V2Ni3Zn (P4/mmm)

This crystal was built from V2Pt3Zn (P4/mmm) by replacing Pt by Au, then replacing Au by Ni.

Method
The geometry is from r2SCAN (VASP, 500 eV cutoff) under symmetry constraints. Values from the machine-learned potential PET-OMat-S follow a separate relaxation.

Computing times, on virtual CPUs of a shared Intel Xeon server
Method | k-points | One run
r2SCAN (VASP) | 8×8×3 | 4.1 min on 4 CPUs
MGGAC (VASP) | 8×8×3 | 3.4 min on 4 CPUs
PET-OMat-S | n/a | under 1 s on 1 CPU
One run is the wall time to compute the 12-atom cell from scratch, at fixed geometry with those k-points, plus any analysis of its bands, orbitals and charges, which differs between methods.

The properties listed below are for a state with no moment on Ni. The density of states is a broadened average over interpolated bands, and can be 20% or more from the value at the Fermi level itself.

Properties
Property | Method and value
Formation energy (eV/atom) | r2SCAN gives −0.208, PET-OMat-S gives −0.212
Volume per atom (Å³) | r2SCAN gives 11.61, PET-OMat-S gives 11.92
Bulk modulus (GPa) | PET-OMat-S gives 173
Density of states within 0.4 eV of E_F (states/eV per atom) | r2SCAN gives 0.76

It has no band gap in r2SCAN, and the states at the Fermi level are mainly V d and Ni d.

Stability
At 0 K, PET-OMat-S finds no imaginary vibration in a supercell of 48 atoms.

Structure
data_V2Ni3Zn
_symmetry_space_group_name_H-M 'P4/mmm'
_symmetry_Int_Tables_number 123
_cell_length_a 2.549
_cell_length_b 2.549
_cell_length_c 10.721
_cell_angle_alpha 90
_cell_angle_beta 90
_cell_angle_gamma 90
loop_
_atom_site_label
_atom_site_fract_x
_atom_site_fract_y
_atom_site_fract_z
V1 0 0 0.1697
Zn1 0 0 0.5
Ni1 0.5 0.5 0
Ni2 0.5 0.5 0.3353